Relaxed structures: VSeS

In VSeS, every V atom was replaced by Ti or Cr. Each began in the structure of VSeS, and the atoms and the lattice relaxed within its symmetry.

VSeS (P3m1), relaxed in r2SCAN+rVV10 (VASP):
{"group": "P3m1", "cell": {"a": 3.262, "c": 6.034}, "sites": [["S", "1c", "2/3", "1/3", 0.242], ["Se", "1b", "1/3", "2/3", 0.7455], ["V", "1a", 0, 0, 0.0126]]}

VSeS (P3m1), relaxed in rev-vdW-DF2 (VASP):
{"group": "P3m1", "cell": {"a": 3.247, "c": 5.948}, "sites": [["S", "1c", "2/3", "1/3", 0.2484], ["Se", "1b", "1/3", "2/3", 0.7384], ["V", "1a", 0, 0, 0.0133]]}

VSeS (P3m1), relaxed in LDA (GPAW):
{"group": "P3m1", "cell": {"a": 3.184, "c": 5.721}, "sites": [["S", "1c", "2/3", "1/3", 0.2561], ["Se", "1b", "1/3", "2/3", 0.7306], ["V", "1a", 0, 0, 0.0133]]}

VSeS (P3m1), relaxed in SCAN+rVV10 (VASP):
{"group": "P3m1", "cell": {"a": 3.248, "c": 6.046}, "sites": [["S", "1c", "2/3", "1/3", 0.2415], ["Se", "1b", "1/3", "2/3", 0.7463], ["V", "1a", 0, 0, 0.0123]]}

TiSeS (P3m1), relaxed in r2SCAN+rVV10 (VASP):
{"group": "P3m1", "cell": {"a": 3.476, "c": 5.942}, "sites": [["S", "1c", "2/3", "1/3", 0.2393], ["Se", "1b", "1/3", "2/3", 0.7464], ["Ti", "1a", 0, 0, 0.0143]]}

TiSeS (P3m1), relaxed in LDA (GPAW):
{"group": "P3m1", "cell": {"a": 3.375, "c": 5.642}, "sites": [["S", "1c", "2/3", "1/3", 0.2554], ["Se", "1b", "1/3", "2/3", 0.7301], ["Ti", "1a", 0, 0, 0.0145]]}

TiSeS (P3m1), relaxed in SCAN+rVV10 (VASP):
{"group": "P3m1", "cell": {"a": 3.471, "c": 5.947}, "sites": [["S", "1c", "2/3", "1/3", 0.2389], ["Se", "1b", "1/3", "2/3", 0.7469], ["Ti", "1a", 0, 0, 0.0142]]}

CrSeS (P3m1), spin-polarized, unstable to distortion according to a learned potential, relaxed in r2SCAN+rVV10 (VASP):
{"group": "P3m1", "cell": {"a": 3.416, "c": 5.595}, "sites": [["Cr", "1a", 0, 0, 0.0181], ["S", "1c", "2/3", "1/3", 0.2409], ["Se", "1b", "1/3", "2/3", 0.741]]}

CrSeS (P3m1), spin-polarized, unstable to distortion according to a learned potential, relaxed in LDA (GPAW):
{"group": "P3m1", "cell": {"a": 3.305, "c": 5.363}, "sites": [["Cr", "1a", 0, 0, 0.019], ["S", "1c", "2/3", "1/3", 0.2493], ["Se", "1b", "1/3", "2/3", 0.7317]]}

CrSeS (P3m1), spin-polarized, unstable to distortion according to a learned potential, relaxed in SCAN+rVV10 (VASP):
{"group": "P3m1", "cell": {"a": 3.408, "c": 5.624}, "sites": [["Cr", "1a", 0, 0, 0.0183], ["S", "1c", "2/3", "1/3", 0.2396], ["Se", "1b", "1/3", "2/3", 0.7421]]}

CrSeS (P3m1), held on the lattice of VSeS, spin-polarized, relaxed in r2SCAN+rVV10 (VASP):
{"group": "P3m1", "cell": {"a": 3.262, "c": 6.034}, "sites": [["Cr", "1a", 0, 0, 0.019], ["S", "1c", "2/3", "1/3", 0.2375], ["Se", "1b", "1/3", "2/3", 0.7435]]}

CrSeS (P3m1), held on the lattice of VSeS, spin-polarized, relaxed in rev-vdW-DF2 (VASP):
{"group": "P3m1", "cell": {"a": 3.247, "c": 5.948}, "sites": [["Cr", "1a", 0, 0, 0.0185], ["S", "1c", "2/3", "1/3", 0.2393], ["Se", "1b", "1/3", "2/3", 0.7422]]}

CrSeS (P3m1), held on the lattice of VSeS, spin-polarized, relaxed in LDA (GPAW) (doubtful):
{"group": "P3m1", "cell": {"a": 3.184, "c": 5.721}, "sites": [["Cr", "1a", 0, 0, 0.0164], ["S", "1c", "2/3", "1/3", 0.2461], ["Se", "1b", "1/3", "2/3", 0.7375]]}

CrSeS (P3m1), held on the lattice of VSeS, spin-polarized, relaxed in SCAN+rVV10 (VASP):
{"group": "P3m1", "cell": {"a": 3.249, "c": 6.048}, "sites": [["Cr", "1a", 0, 0, 0.0196], ["S", "1c", "2/3", "1/3", 0.237], ["Se", "1b", "1/3", "2/3", 0.7435]]}
